Relaxed structures: TiAl3C3

Biaxial strain was applied to TiAl3C3 in the (0001) plane. Positive strain is tensile. Indices refer to the conventional cell of the ordered crystal (P63/mmc). The atoms and the rest of the lattice relaxed, so that the only stress is the imposed one.

TiAl3C3 (P63/mmc), relaxed in PBE (VASP):
{"group": "P6_3/mmc", "cell": {"a": 3.31, "c": 16.341}, "sites": [["Al", "2d", "1/3", "2/3", 0.75], ["Al", "4f", "1/3", "2/3", 0.1258], ["C", "2c", "1/3", "2/3", 0.25], ["C", "4f", "1/3", "2/3", 0.5833], ["Ti", "2a", 0, 0, 0]]}

TiAl3C3 (P63/mmc), -2% biaxial strain in the (0001) plane, relaxed in PBE (VASP):
{"group": "P6_3/mmc", "cell": {"a": 3.244, "c": 16.526}, "sites": [["Al", "2d", "1/3", "2/3", 0.75], ["Al", "4f", "1/3", "2/3", 0.1262], ["C", "2c", "1/3", "2/3", 0.25], ["C", "4f", "1/3", "2/3", 0.5826], ["Ti", "2a", 0, 0, 0]]}

TiAl3C3 (P63/mmc), -1% biaxial strain in the (0001) plane, relaxed in PBE (VASP):
{"group": "P6_3/mmc", "cell": {"a": 3.277, "c": 16.433}, "sites": [["Al", "2d", "1/3", "2/3", 0.75], ["Al", "4f", "1/3", "2/3", 0.126], ["C", "2c", "1/3", "2/3", 0.25], ["C", "4f", "1/3", "2/3", 0.5829], ["Ti", "2a", 0, 0, 0]]}

TiAl3C3 (P63/mmc), +1% biaxial strain in the (0001) plane, relaxed in PBE (VASP):
{"group": "P6_3/mmc", "cell": {"a": 3.343, "c": 16.249}, "sites": [["Al", "2d", "1/3", "2/3", 0.75], ["Al", "4f", "1/3", "2/3", 0.1256], ["C", "2c", "1/3", "2/3", 0.25], ["C", "4f", "1/3", "2/3", 0.5836], ["Ti", "2a", 0, 0, 0]]}

TiAl3C3 (P63/mmc), +2% biaxial strain in the (0001) plane, relaxed in PBE (VASP):
{"group": "P6_3/mmc", "cell": {"a": 3.376, "c": 16.159}, "sites": [["Al", "2d", "1/3", "2/3", 0.75], ["Al", "4f", "1/3", "2/3", 0.1254], ["C", "2c", "1/3", "2/3", 0.25], ["C", "4f", "1/3", "2/3", 0.5839], ["Ti", "2a", 0, 0, 0]]}

TiAl3C3 (P63/mmc), +2% biaxial strain in the (0001) plane, other dimensions held, relaxed in PBE (VASP):
{"group": "P6_3/mmc", "cell": {"a": 3.376, "c": 16.341}, "sites": [["Al", "2d", "1/3", "2/3", 0.75], ["Al", "4f", "1/3", "2/3", 0.1255], ["C", "2c", "1/3", "2/3", 0.25], ["C", "4f", "1/3", "2/3", 0.5837], ["Ti", "2a", 0, 0, 0]]}
